Relaxed structures: Tl

Hydrostatic pressure was applied to Tl. The atoms and the lattice relaxed at each pressure.

Tl (P63/mmc), at 1.5 GPa, relaxed in PBE (GPAW) (doubtful: the k-mesh, or the interpolation on it, may be too coarse):
{"group": "P6_3/mmc", "cell": {"a": 3.548, "c": 5.437}, "sites": [["Tl", "2c", "1/3", "2/3", 0.25]]}

Tl (P63/mmc), at 1.5 GPa, relaxed in r2SCAN (VASP) (doubtful: the k-mesh, or the interpolation on it, may be too coarse):
{"group": "P6_3/mmc", "cell": {"a": 3.526, "c": 5.385}, "sites": [["Tl", "2c", "1/3", "2/3", 0.25]]}

Tl (P63/mmc), at 3 GPa, relaxed in PBE (GPAW) (doubtful: the k-mesh, or the interpolation on it, may be too coarse):
{"group": "P6_3/mmc", "cell": {"a": 3.494, "c": 5.391}, "sites": [["Tl", "2c", "1/3", "2/3", 0.25]]}

Tl (P63/mmc), at 3 GPa, relaxed in r2SCAN (VASP) (doubtful: the k-mesh, or the interpolation on it, may be too coarse):
{"group": "P6_3/mmc", "cell": {"a": 3.478, "c": 5.343}, "sites": [["Tl", "2c", "1/3", "2/3", 0.25]]}

Tl (P63/mmc), at 4.5 GPa, relaxed in PBE (GPAW) (doubtful: the k-mesh, or the interpolation on it, may be too coarse):
{"group": "P6_3/mmc", "cell": {"a": 3.448, "c": 5.355}, "sites": [["Tl", "2c", "1/3", "2/3", 0.25]]}

Tl (P63/mmc), at 4.5 GPa, relaxed in PBE+D3(BJ) (VASP) (doubtful: the k-mesh, or the interpolation on it, may be too coarse):
{"group": "P6_3/mmc", "cell": {"a": 3.402, "c": 5.314}, "sites": [["Tl", "2c", "1/3", "2/3", 0.25]]}

Tl (P63/mmc), at 4.5 GPa, relaxed in r2SCAN (VASP) (doubtful: the k-mesh, or the interpolation on it, may be too coarse):
{"group": "P6_3/mmc", "cell": {"a": 3.436, "c": 5.311}, "sites": [["Tl", "2c", "1/3", "2/3", 0.25]]}
